Relaxed structures: Sc2Ge2O7

In Sc2Ge2O7, a fraction x of the Ge atoms was replaced by Ti. Every composition used one cell of 11 atoms with 2 of these sites, and the atoms and the lattice relaxed.

Sc2Ge2O7 (C2/m), relaxed in LDA (ABINIT):
{"group": "C2/m", "cell": {"a": 6.446, "b": 8.606, "c": 4.883, "beta": 102.26}, "sites": [["Ge", "4i", 0.2409, 0, 0.4031], ["O", "2c", 0, 0, 0.5], ["O", "4i", 0.0817, 0.5, 0.2697], ["O", "8j", 0.2385, 0.1689, 0.204], ["Sc", "4g", 0, 0.3087, 0]]}

Sc2TiGeO7 (Cm), relaxed in PBEsol (Quantum ESPRESSO):
{"group": "Cm", "cell": {"a": 6.422, "b": 8.786, "c": 5.056, "beta": 101.54}, "sites": [["Ge", "2a", 0.2578, 0.5, 0.6011], ["O", "2a", 0.0714, 0.5, 0.2868], ["O", "2a", 0.4209, 0, 0.7476], ["O", "2a", 0.4974, 0.5, 0.4847], ["O", "4b", 0.235, 0.1738, 0.1962], ["O", "4b", 0.2664, 0.3321, 0.7934], ["Sc", "4b", 0.4986, 0.1894, 0.0004], ["Ti", "2a", 0.2525, 0, 0.3997]]}

Sc2TiGeO7 (Cm), relaxed in LDA (ABINIT):
{"group": "Cm", "cell": {"a": 6.357, "b": 8.677, "c": 5.006, "beta": 101.35}, "sites": [["Ge", "2a", 0.2561, 0.5, 0.6], ["O", "2a", 0.0705, 0.5, 0.2856], ["O", "2a", 0.4226, 0, 0.7475], ["O", "2a", 0.497, 0.5, 0.4853], ["O", "4b", 0.2357, 0.1747, 0.1975], ["O", "4b", 0.2658, 0.3315, 0.7926], ["Sc", "4b", 0.4988, 0.1898, 0.0005], ["Ti", "2a", 0.2533, 0, 0.4007]]}

Sc2Ti2O7 (C2/m), relaxed in r2SCAN (VASP):
{"group": "C2/m", "cell": {"a": 6.374, "b": 8.923, "c": 5.182, "beta": 100.32}, "sites": [["O", "2c", 0, 0, 0.5], ["O", "4i", 0.0679, 0.5, 0.2688], ["O", "8j", 0.2287, 0.1723, 0.1997], ["Sc", "4g", 0, 0.3126, 0], ["Ti", "4i", 0.2456, 0.5, 0.605]]}

Sc2Ti2O7 (C2/m), relaxed in LDA (ABINIT):
{"group": "C2/m", "cell": {"a": 6.28, "b": 8.747, "c": 5.109, "beta": 100.06}, "sites": [["O", "2c", 0, 0, 0.5], ["O", "4i", 0.0667, 0.5, 0.2671], ["O", "8j", 0.2295, 0.174, 0.2005], ["Sc", "4g", 0, 0.3123, 0], ["Ti", "4i", 0.2436, 0.5, 0.6042]]}
